Relaxed structures: RuPtGeSi

Films of RuPtGeSi were cut with (001) or (100) faces. Each has the bulk's composition, and bare surfaces. Indices refer to the conventional cell of the ordered crystal (P21). The in-plane lattice was held at the bulk's, and all atoms relaxed.

The (100) surface of RuPtGeSi (P21), 9.6 Å film, relaxed in r2SCAN (VASP):
16
Lattice="4.8133 0 0 0 4.9029 0 0 0 21.0677" pbc="T T F"
Ge 1.66 4.629 6.595
Pt 0.74 2.189 6.712
Si 3.168 2.199 7.29
Ru 4.071 4.572 7.477
Ru 1.65 0.794 8.941
Si 0.789 3.239 8.906
Ge 4.055 0.697 9.729
Pt 3.121 3.104 9.74
Ge 1.648 0.033 11.338
Pt 0.715 2.529 11.327
Ru 4.057 4.839 12.127
Si 3.195 2.394 12.161
Ru 1.664 1.061 13.59
Si 0.761 3.434 13.778
Pt 3.147 3.444 14.356
Ge 4.066 1.004 14.473

The (100) surface of RuPtGeSi (P21), 9.6 Å film, relaxed in PBE (GPAW):
16
Lattice="4.8505 0 0 0 4.9442 0 0 0 21.0677" pbc="T T F"
Ge 1.68 4.651 6.552
Pt 0.735 2.185 6.678
Si 3.19 2.207 7.272
Ru 4.11 4.594 7.458
Ru 1.672 0.8 8.924
Si 0.792 3.257 8.892
Ge 4.093 0.698 9.723
Pt 3.131 3.134 9.743
Ge 1.668 0.039 11.345
Pt 0.705 2.547 11.325
Ru 4.097 4.881 12.144
Si 3.217 2.424 12.176
Ru 1.684 1.087 13.61
Si 0.765 3.474 13.796
Pt 3.161 3.496 14.39
Ge 4.105 1.03 14.515
